Relaxed structures: Ta17VN9

A second V atom was put on Ta sites at different distances from the first, in V-doped Ta2N. All runs used one cell of 27 atoms, in which the atoms and the lattice relaxed.

Ta17VN9 (Cm), relaxed in r2SCAN:
{"group": "Cm", "cell": {"a": 11.118, "b": 9.144, "c": 7.225, "beta": 104.9}, "sites": [["N", "2a", 0.1668, 0.5, 0.335], ["N", "2a", 0.3343, 0, 0.6676], ["N", "2a", 0.4937, 0.5, 0.9965], ["N", "4b", 0.0008, 0.1672, 0.4995], ["N", "4b", 0.1698, 0.3351, 0.8352], ["N", "4b", 0.3328, 0.1667, 0.1654], ["Ta", "2a", 0.029, 0.5, 0.806], ["Ta", "2a", 0.1406, 0, 0.5276], ["Ta", "2a", 0.1922, 0, 0.1391], ["Ta", "2a", 0.3605, 0.5, 0.4726], ["Ta", "2a", 0.4734, 0, 0.1939], ["Ta", "4b", 0.0242, 0.1654, 0.8061], ["Ta", "4b", 0.1415, 0.334, 0.53], ["Ta", "4b", 0.193, 0.334, 0.1385], ["Ta", "4b", 0.3072, 0.1689, 0.8592], ["Ta", "4b", 0.3604, 0.1661, 0.4725], ["Ta", "4b", 0.472, 0.3349, 0.1922], ["V", "2a", 0.3059, 0.5, 0.8644]]}

Ta17VN9 (Cm), relaxed in PBEsol:
{"group": "Cm", "cell": {"a": 11.073, "b": 9.094, "c": 7.194, "beta": 104.99}, "sites": [["N", "2a", 0.1668, 0.5, 0.3348], ["N", "2a", 0.3342, 0, 0.6676], ["N", "2a", 0.4934, 0.5, 0.996], ["N", "4b", 0.0007, 0.1672, 0.4995], ["N", "4b", 0.1702, 0.3356, 0.8351], ["N", "4b", 0.3328, 0.1667, 0.1655], ["Ta", "2a", 0.0291, 0.5, 0.8059], ["Ta", "2a", 0.1404, 0, 0.5279], ["Ta", "2a", 0.1921, 0, 0.1384], ["Ta", "2a", 0.3607, 0.5, 0.4731], ["Ta", "2a", 0.4732, 0, 0.194], ["Ta", "4b", 0.0247, 0.1657, 0.8061], ["Ta", "4b", 0.1412, 0.3341, 0.5299], ["Ta", "4b", 0.1934, 0.3342, 0.1385], ["Ta", "4b", 0.3071, 0.1687, 0.8595], ["Ta", "4b", 0.3605, 0.166, 0.4722], ["Ta", "4b", 0.4718, 0.3349, 0.1924], ["V", "2a", 0.3055, 0.5, 0.8647]]}

Ta17VN9 (Cm), relaxed in r2SCAN+SOC:
{"group": "Cm", "cell": {"a": 11.116, "b": 9.138, "c": 7.221, "beta": 104.9}, "sites": [["N", "2a", 0.1668, 0.5, 0.335], ["N", "2a", 0.3343, 0, 0.6675], ["N", "2a", 0.4937, 0.5, 0.9965], ["N", "4b", 0.0008, 0.1671, 0.4996], ["N", "4b", 0.1699, 0.3352, 0.8352], ["N", "4b", 0.3328, 0.1667, 0.1654], ["Ta", "2a", 0.029, 0.5, 0.8063], ["Ta", "2a", 0.1406, 0, 0.5273], ["Ta", "2a", 0.1922, 0, 0.1394], ["Ta", "2a", 0.3605, 0.5, 0.4732], ["Ta", "2a", 0.4734, 0, 0.1936], ["Ta", "4b", 0.0243, 0.1655, 0.8062], ["Ta", "4b", 0.1414, 0.3339, 0.5298], ["Ta", "4b", 0.193, 0.3339, 0.1386], ["Ta", "4b", 0.3073, 0.1689, 0.8591], ["Ta", "4b", 0.3604, 0.1662, 0.4725], ["Ta", "4b", 0.4721, 0.3349, 0.1922], ["V", "2a", 0.3058, 0.5, 0.8639]]}

Ta16V2N9 (C2/m), close pair, relaxed in r2SCAN:
{"group": "C2/m", "cell": {"a": 11.052, "b": 9.114, "c": 7.218, "beta": 105.16}, "sites": [["N", "2b", 0, 0.5, 0], ["N", "4h", 0, 0.3372, 0.5], ["N", "4i", 0.1742, 0, 0.3381], ["N", "8j", 0.1652, 0.1674, 0.8327], ["Ta", "4i", 0.0248, 0, 0.8052], ["Ta", "4i", 0.1939, 0.5, 0.139], ["Ta", "8j", 0.0245, 0.3347, 0.8016], ["Ta", "8j", 0.143, 0.1677, 0.5266], ["Ta", "8j", 0.1949, 0.1648, 0.1404], ["V", "4i", 0.1367, 0.5, 0.5307]]}

Ta16V2N9 (C2/m), close pair, relaxed in PBEsol:
{"group": "C2/m", "cell": {"a": 11.004, "b": 9.065, "c": 7.188, "beta": 105.25}, "sites": [["N", "2b", 0, 0.5, 0], ["N", "4h", 0, 0.338, 0.5], ["N", "4i", 0.1745, 0, 0.3386], ["N", "8j", 0.1652, 0.1673, 0.8327], ["Ta", "4i", 0.0248, 0, 0.8045], ["Ta", "4i", 0.1942, 0.5, 0.1398], ["Ta", "8j", 0.0249, 0.335, 0.8018], ["Ta", "8j", 0.1425, 0.168, 0.5266], ["Ta", "8j", 0.195, 0.1647, 0.1402], ["V", "4i", 0.1363, 0.5, 0.5308]]}

Ta16V2N9 (C2/m), close pair, relaxed in r2SCAN+SOC:
{"group": "C2/m", "cell": {"a": 11.051, "b": 9.108, "c": 7.212, "beta": 105.12}, "sites": [["N", "2b", 0, 0.5, 0], ["N", "4h", 0, 0.3373, 0.5], ["N", "4i", 0.1742, 0, 0.3381], ["N", "8j", 0.1653, 0.1673, 0.8326], ["Ta", "4i", 0.0249, 0, 0.8055], ["Ta", "4i", 0.1939, 0.5, 0.1399], ["Ta", "8j", 0.0246, 0.3346, 0.8018], ["Ta", "8j", 0.1428, 0.1678, 0.5263], ["Ta", "8j", 0.1949, 0.1648, 0.1405], ["V", "4i", 0.1365, 0.5, 0.5301]]}

Ta16V2N9 (C2/m), middle pair, relaxed in r2SCAN:
{"group": "C2/m", "cell": {"a": 11.054, "b": 9.117, "c": 7.218, "beta": 105.09}, "sites": [["N", "2a", 0, 0, 0], ["N", "4h", 0, 0.1676, 0.5], ["N", "4i", 0.1659, 0.5, 0.334], ["N", "8j", 0.1703, 0.3351, 0.8364], ["Ta", "4i", 0.029, 0.5, 0.8063], ["Ta", "4i", 0.1401, 0, 0.5276], ["Ta", "8j", 0.0254, 0.1641, 0.8074], ["Ta", "8j", 0.1411, 0.3344, 0.5306], ["Ta", "8j", 0.1923, 0.3315, 0.1396], ["V", "4i", 0.1935, 0, 0.1365]]}

Ta16V2N9 (C2/m), middle pair, relaxed in PBEsol:
{"group": "C2/m", "cell": {"a": 11.005, "b": 9.067, "c": 7.187, "beta": 105.17}, "sites": [["N", "2a", 0, 0, 0], ["N", "4h", 0, 0.1677, 0.5], ["N", "4i", 0.166, 0.5, 0.3337], ["N", "8j", 0.1706, 0.3356, 0.8362], ["Ta", "4i", 0.0291, 0.5, 0.8063], ["Ta", "4i", 0.1398, 0, 0.5271], ["Ta", "8j", 0.0259, 0.1644, 0.8074], ["Ta", "8j", 0.141, 0.3346, 0.5306], ["Ta", "8j", 0.1927, 0.3318, 0.1394], ["V", "4i", 0.1937, 0, 0.1357]]}

Ta16V2N9 (C2/m), middle pair, relaxed in r2SCAN+SOC:
{"group": "C2/m", "cell": {"a": 11.051, "b": 9.11, "c": 7.213, "beta": 105.05}, "sites": [["N", "2a", 0, 0, 0], ["N", "4h", 0, 0.1676, 0.5], ["N", "4i", 0.1659, 0.5, 0.334], ["N", "8j", 0.1703, 0.3352, 0.8364], ["Ta", "4i", 0.029, 0.5, 0.8067], ["Ta", "4i", 0.14, 0, 0.527], ["Ta", "8j", 0.0254, 0.1642, 0.8075], ["Ta", "8j", 0.141, 0.3343, 0.5305], ["Ta", "8j", 0.1924, 0.3315, 0.1398], ["V", "4i", 0.1936, 0, 0.1371]]}

Ta16V2N9 (Cm), far pair, relaxed in r2SCAN:
{"group": "Cm", "cell": {"a": 11.043, "b": 9.121, "c": 7.22, "beta": 105.13}, "sites": [["N", "2a", 0.1603, 0.5, 0.3311], ["N", "2a", 0.3346, 0, 0.6694], ["N", "2a", 0.4945, 0.5, 0.9972], ["N", "4b", 0.0002, 0.1673, 0.4983], ["N", "4b", 0.1708, 0.3346, 0.8347], ["N", "4b", 0.3359, 0.1649, 0.1673], ["Ta", "2a", 0.0297, 0.5, 0.8056], ["Ta", "2a", 0.1407, 0, 0.5278], ["Ta", "2a", 0.1944, 0, 0.1387], ["Ta", "2a", 0.3592, 0.5, 0.4719], ["Ta", "4b", 0.0244, 0.1651, 0.8051], ["Ta", "4b", 0.1405, 0.3354, 0.529], ["Ta", "4b", 0.1902, 0.335, 0.138], ["Ta", "4b", 0.309, 0.1684, 0.8626], ["Ta", "4b", 0.36, 0.1655, 0.471], ["Ta", "4b", 0.4728, 0.3326, 0.1916], ["V", "2a", 0.3066, 0.5, 0.8647], ["V", "2a", 0.4725, 0, 0.1983]]}

Ta16V2N9 (Cm), far pair, relaxed in PBEsol:
{"group": "Cm", "cell": {"a": 10.997, "b": 9.068, "c": 7.19, "beta": 105.21}, "sites": [["N", "2a", 0.16, 0.5, 0.3306], ["N", "2a", 0.3345, 0, 0.6692], ["N", "2a", 0.494, 0.5, 0.9968], ["N", "4b", 0.0001, 0.1672, 0.4984], ["N", "4b", 0.171, 0.3351, 0.8348], ["N", "4b", 0.3363, 0.1644, 0.1673], ["Ta", "2a", 0.0297, 0.5, 0.8064], ["Ta", "2a", 0.1403, 0, 0.528], ["Ta", "2a", 0.1943, 0, 0.1382], ["Ta", "2a", 0.3592, 0.5, 0.4721], ["Ta", "4b", 0.0248, 0.1654, 0.8051], ["Ta", "4b", 0.1402, 0.3355, 0.5289], ["Ta", "4b", 0.1909, 0.3348, 0.1382], ["Ta", "4b", 0.3088, 0.1681, 0.8626], ["Ta", "4b", 0.3602, 0.1653, 0.4708], ["Ta", "4b", 0.4726, 0.3328, 0.1919], ["V", "2a", 0.306, 0.5, 0.8649], ["V", "2a", 0.472, 0, 0.1979]]}

Ta16V2N9 (Cm), far pair, relaxed in r2SCAN+SOC:
{"group": "Cm", "cell": {"a": 11.043, "b": 9.112, "c": 7.214, "beta": 105.09}, "sites": [["N", "2a", 0.1604, 0.5, 0.3312], ["N", "2a", 0.3345, 0, 0.6694], ["N", "2a", 0.4945, 0.5, 0.9972], ["N", "4b", 0.0002, 0.1672, 0.4983], ["N", "4b", 0.1708, 0.3348, 0.8348], ["N", "4b", 0.336, 0.1648, 0.1673], ["Ta", "2a", 0.0296, 0.5, 0.8063], ["Ta", "2a", 0.1406, 0, 0.5273], ["Ta", "2a", 0.1945, 0, 0.1391], ["Ta", "2a", 0.3593, 0.5, 0.4726], ["Ta", "4b", 0.0245, 0.1652, 0.8054], ["Ta", "4b", 0.1404, 0.3353, 0.5288], ["Ta", "4b", 0.1904, 0.3349, 0.1383], ["Ta", "4b", 0.3088, 0.1685, 0.8623], ["Ta", "4b", 0.36, 0.1656, 0.4712], ["Ta", "4b", 0.4728, 0.3326, 0.1914], ["V", "2a", 0.3065, 0.5, 0.8639], ["V", "2a", 0.4724, 0, 0.1974]]}
